Relaxed structures: ZnO

Superlattices of ZnO and MgO were built with (0001) interfaces. Each has n planes of Zn and then n of Mg, and n was varied. Each stands free: its atoms and lattice relaxed, so the two kinds of layer share one in-plane lattice. The two pure crystals are given unstrained, in the same structure.

ZnO (P63mc), relaxed in HSE06 (our DFT code):
{"group": "P6_3mc", "cell": {"a": 3.25, "c": 5.222}, "sites": [["O", "2b", "1/3", "2/3", 0.3797], ["Zn", "2b", "1/3", "2/3", 0.9993]]}

ZnO (P63mc), relaxed in optB86b-vdW (VASP):
{"group": "P6_3mc", "cell": {"a": 3.257, "c": 5.265}, "sites": [["O", "2b", "1/3", "2/3", 0.3788], ["Zn", "2b", "1/3", "2/3", 0.0002]]}

ZnO (P63mc), relaxed in r2SCAN+rVV10 (our DFT code):
{"group": "P6_3mc", "cell": {"a": 3.225, "c": 5.196}, "sites": [["O", "2b", "1/3", "2/3", 0.3793], ["Zn", "2b", "1/3", "2/3", 0.9997]]}

ZnO (P63mc), relaxed in LDA (CP2K):
{"group": "P6_3mc", "cell": {"a": 3.203, "c": 5.186}, "sites": [["O", "2b", "1/3", "2/3", 0.3784], ["Zn", "2b", "1/3", "2/3", 0.0006]]}

MgZnO2 (P3m1), 1 + 1 superlattice, relaxed in HSE06 (our DFT code):
{"group": "P3m1", "cell": {"a": 3.266, "c": 5.141}, "sites": [["Mg", "1b", "1/3", "2/3", 0.9937], ["O", "1b", "1/3", "2/3", 0.3796], ["O", "1c", "2/3", "1/3", 0.8855], ["Zn", "1c", "2/3", "1/3", 0.4993]]}

MgZnO2 (P3m1), 1 + 1 superlattice, relaxed in PBEsol (our DFT code):
{"group": "P3m1", "cell": {"a": 3.265, "c": 5.125}, "sites": [["Mg", "1b", "1/3", "2/3", 0.9926], ["O", "1b", "1/3", "2/3", 0.3811], ["O", "1c", "2/3", "1/3", 0.8849], ["Zn", "1c", "2/3", "1/3", 0.4994]]}

MgZnO2 (P3m1), 1 + 1 superlattice, relaxed in optB86b-vdW (VASP):
{"group": "P3m1", "cell": {"a": 3.28, "c": 5.166}, "sites": [["Mg", "1b", "1/3", "2/3", 0.993], ["O", "1b", "1/3", "2/3", 0.3788], ["O", "1c", "2/3", "1/3", 0.8862], ["Zn", "1c", "2/3", "1/3", 0.4999]]}

MgZnO2 (P3m1), 1 + 1 superlattice, relaxed in r2SCAN+rVV10 (our DFT code):
{"group": "P3m1", "cell": {"a": 3.254, "c": 5.111}, "sites": [["Mg", "1b", "1/3", "2/3", 0.993], ["O", "1b", "1/3", "2/3", 0.3803], ["O", "1c", "2/3", "1/3", 0.8856], ["Zn", "1c", "2/3", "1/3", 0.4991]]}

MgZnO2 (P3m1), 1 + 1 superlattice, relaxed in LDA (CP2K):
{"group": "P3m1", "cell": {"a": 3.249, "c": 5.089}, "sites": [["Mg", "1b", "1/3", "2/3", 0.992], ["O", "1b", "1/3", "2/3", 0.3828], ["O", "1c", "2/3", "1/3", 0.8843], ["Zn", "1c", "2/3", "1/3", 0.4989]]}

MgZnO2 (P3m1), 2 + 2 superlattice, relaxed in HSE06 (our DFT code):
{"group": "P3m1", "cell": {"a": 3.264, "c": 10.296}, "sites": [["Mg", "1b", "1/3", "2/3", 0.9975], ["Mg", "1c", "2/3", "1/3", 0.2463], ["O", "1b", "1/3", "2/3", 0.1896], ["O", "1b", "1/3", "2/3", 0.6924], ["O", "1c", "2/3", "1/3", 0.439], ["O", "1c", "2/3", "1/3", 0.9438], ["Zn", "1b", "1/3", "2/3", 0.4986], ["Zn", "1c", "2/3", "1/3", 0.7507]]}

MgZnO2 (P3m1), 2 + 2 superlattice, relaxed in PBEsol (our DFT code):
{"group": "P3m1", "cell": {"a": 3.261, "c": 10.279}, "sites": [["Mg", "1b", "1/3", "2/3", 0.9963], ["Mg", "1c", "2/3", "1/3", 0.2468], ["O", "1b", "1/3", "2/3", 0.1893], ["O", "1b", "1/3", "2/3", 0.6926], ["O", "1c", "2/3", "1/3", 0.4405], ["O", "1c", "2/3", "1/3", 0.9428], ["Zn", "1b", "1/3", "2/3", 0.4995], ["Zn", "1c", "2/3", "1/3", 0.7502]]}

MgZnO2 (P3m1), 2 + 2 superlattice, relaxed in r2SCAN+rVV10 (our DFT code):
{"group": "P3m1", "cell": {"a": 3.252, "c": 10.241}, "sites": [["Mg", "1b", "1/3", "2/3", 0.9968], ["Mg", "1c", "2/3", "1/3", 0.2466], ["O", "1b", "1/3", "2/3", 0.1896], ["O", "1b", "1/3", "2/3", 0.6926], ["O", "1c", "2/3", "1/3", 0.4398], ["O", "1c", "2/3", "1/3", 0.9434], ["Zn", "1b", "1/3", "2/3", 0.4991], ["Zn", "1c", "2/3", "1/3", 0.7501]]}

MgZnO2 (P3m1), 2 + 2 superlattice, relaxed in LDA (CP2K):
{"group": "P3m1", "cell": {"a": 3.239, "c": 10.241}, "sites": [["Mg", "1b", "1/3", "2/3", 0.996], ["Mg", "1c", "2/3", "1/3", 0.2476], ["O", "1b", "1/3", "2/3", 0.1888], ["O", "1b", "1/3", "2/3", 0.6924], ["O", "1c", "2/3", "1/3", 0.4415], ["O", "1c", "2/3", "1/3", 0.9416], ["Zn", "1b", "1/3", "2/3", 0.5002], ["Zn", "1c", "2/3", "1/3", 0.7499]]}

MgZnO2 (P3m1), 3 + 3 superlattice, relaxed in HSE06 (our DFT code):
{"group": "P3m1", "cell": {"a": 3.264, "c": 15.446}, "sites": [["Mg", "1b", "1/3", "2/3", 0.3303], ["Mg", "1b", "1/3", "2/3", 0.999], ["Mg", "1c", "2/3", "1/3", 0.1645], ["O", "1b", "1/3", "2/3", 0.127], ["O", "1b", "1/3", "2/3", 0.4588], ["O", "1b", "1/3", "2/3", 0.7957], ["O", "1c", "2/3", "1/3", 0.2925], ["O", "1c", "2/3", "1/3", 0.6277], ["O", "1c", "2/3", "1/3", 0.9633], ["Zn", "1b", "1/3", "2/3", 0.6663], ["Zn", "1c", "2/3", "1/3", 0.4985], ["Zn", "1c", "2/3", "1/3", 0.8345]]}

MgZnO2 (P3m1), 3 + 3 superlattice, relaxed in PBEsol (our DFT code):
{"group": "P3m1", "cell": {"a": 3.26, "c": 15.427}, "sites": [["Mg", "1b", "1/3", "2/3", 0.3311], ["Mg", "1b", "1/3", "2/3", 0.9978], ["Mg", "1c", "2/3", "1/3", 0.1643], ["O", "1b", "1/3", "2/3", 0.1264], ["O", "1b", "1/3", "2/3", 0.4601], ["O", "1b", "1/3", "2/3", 0.7954], ["O", "1c", "2/3", "1/3", 0.2928], ["O", "1c", "2/3", "1/3", 0.6282], ["O", "1c", "2/3", "1/3", 0.9621], ["Zn", "1b", "1/3", "2/3", 0.6665], ["Zn", "1c", "2/3", "1/3", 0.4995], ["Zn", "1c", "2/3", "1/3", 0.8338]]}

MgZnO2 (P3m1), 3 + 3 superlattice, relaxed in r2SCAN+rVV10 (our DFT code):
{"group": "P3m1", "cell": {"a": 3.251, "c": 15.363}, "sites": [["Mg", "1b", "1/3", "2/3", 0.3308], ["Mg", "1b", "1/3", "2/3", 0.9982], ["Mg", "1c", "2/3", "1/3", 0.1644], ["O", "1b", "1/3", "2/3", 0.1267], ["O", "1b", "1/3", "2/3", 0.4596], ["O", "1b", "1/3", "2/3", 0.7955], ["O", "1c", "2/3", "1/3", 0.2929], ["O", "1c", "2/3", "1/3", 0.6281], ["O", "1c", "2/3", "1/3", 0.9627], ["Zn", "1b", "1/3", "2/3", 0.6663], ["Zn", "1c", "2/3", "1/3", 0.4991], ["Zn", "1c", "2/3", "1/3", 0.8338]]}

MgZnO2 (P3m1), 3 + 3 superlattice, relaxed in LDA (CP2K):
{"group": "P3m1", "cell": {"a": 3.238, "c": 15.377}, "sites": [["Mg", "1b", "1/3", "2/3", 0.3321], ["Mg", "1b", "1/3", "2/3", 0.9973], ["Mg", "1c", "2/3", "1/3", 0.1647], ["O", "1b", "1/3", "2/3", 0.1258], ["O", "1b", "1/3", "2/3", 0.4611], ["O", "1b", "1/3", "2/3", 0.7947], ["O", "1c", "2/3", "1/3", 0.293], ["O", "1c", "2/3", "1/3", 0.6282], ["O", "1c", "2/3", "1/3", 0.961], ["Zn", "1b", "1/3", "2/3", 0.6665], ["Zn", "1c", "2/3", "1/3", 0.5004], ["Zn", "1c", "2/3", "1/3", 0.8333]]}

MgO (P63mc), relaxed in HSE06 (our DFT code):
{"group": "P6_3mc", "cell": {"a": 3.285, "c": 5.047}, "sites": [["Mg", "2b", "1/3", "2/3", 0.9927], ["O", "2b", "1/3", "2/3", 0.3863]]}

MgO (P63mc), relaxed in optB86b-vdW (VASP):
{"group": "P6_3mc", "cell": {"a": 3.304, "c": 5.054}, "sites": [["Mg", "2b", "1/3", "2/3", 0.9919], ["O", "2b", "1/3", "2/3", 0.3871]]}

MgO (P63mc), relaxed in r2SCAN+rVV10 (our DFT code):
{"group": "P6_3mc", "cell": {"a": 3.288, "c": 5.0}, "sites": [["Mg", "2b", "1/3", "2/3", 0.991], ["O", "2b", "1/3", "2/3", 0.388]]}

MgO (P63mc), relaxed in LDA (CP2K):
{"group": "P6_3mc", "cell": {"a": 3.277, "c": 5.039}, "sites": [["Mg", "2b", "1/3", "2/3", 0.9927], ["O", "2b", "1/3", "2/3", 0.3863]]}
